Crystal record: Sc5Co4Si6 (Immm)

The starting structure is that of Sc5Pd4Si6 (Immm), with Pd replaced by Co.

VASP relaxed the atoms and the lattice in PBE, with PBE PAW potentials (Si, Sc_sv, Co), a 520 eV cutoff, Gaussian smearing of 0.1 eV and 7×7×7 k-points along the computed cell's own vectors. The spins are collinear and spin–orbit coupling is left out, so no moment has an orbital part. An atom's moment is the part within a sphere round it, so the atoms' moments needn't add up to the cell's.

Computing times, on virtual CPUs of a shared server
Method | k-points | Work | Runs | Total CPU time
PBE (VASP) | 7×7×7 | 1 cell of 15 atoms, relaxed | 4 | 3 h
A total includes any relaxation, mostly from another method's geometry, and further runs for band edges, spin states, other properties or references, whose cells and meshes can differ.

The PBE formation energy is against the pure elements, each relaxed by the same method, and has no fitted corrections. In a test on known compounds, such values lay typically 0.05 eV per atom from measured enthalpies, and over 0.18 in one case of ten. It doesn't show whether the crystal is stable against other compounds.

The crystal is orthorhombic (Immm). Its 15-atom cell in extended XYZ format, in Å:
15
Lattice="3.903 0 0 -1.9515 4.5038 6.5432 1.9515 -4.5038 6.5432" pbc="T T T"
Si 1.951 -1.266 11.029
Si 1.951 1.266 11.029
Si 1.951 1.266 2.058
Si 1.951 -1.266 2.058
Si 1.951 0 5.35
Si 1.951 0 7.737
Sc 0 0 0
Sc 0 0 3.574
Sc 0 0 9.512
Sc 0 1.568 6.543
Sc 3.903 -1.568 6.543
Co 1.951 -2.088 8.81
Co 1.951 2.088 8.81
Co 1.951 2.088 4.277
Co 1.951 -2.088 4.277

Spin moments in μB, in the same order of atoms:
PBE: 0.00 0.00 0.00 0.00 0.00 0.00 0.00 0.00 0.00 0.00 0.00 0.00 0.00 0.00 0.00

Net spin moment of the 15-atom cell: PBE gives 0.00 μB
Formation energy: PBE gives −0.794 eV/atom
Volume: PBE gives 15.34 Å³ per atom

In PBE the state given has no atom with a moment of 0.1 μB or more, and no gap or one of under 0.1 eV. Its spins started with sizes of 2.5 μB on Co. The crystal was first relaxed from a start with parallel spins, and two other patterns of signs were then tried at that geometry. Both ended with much the same moments as the first. An order that wasn't tried may lie lower. The relaxation kept the symmetry of the atoms and their starting spins. Any distortions of under 0.02 Å were then averaged out.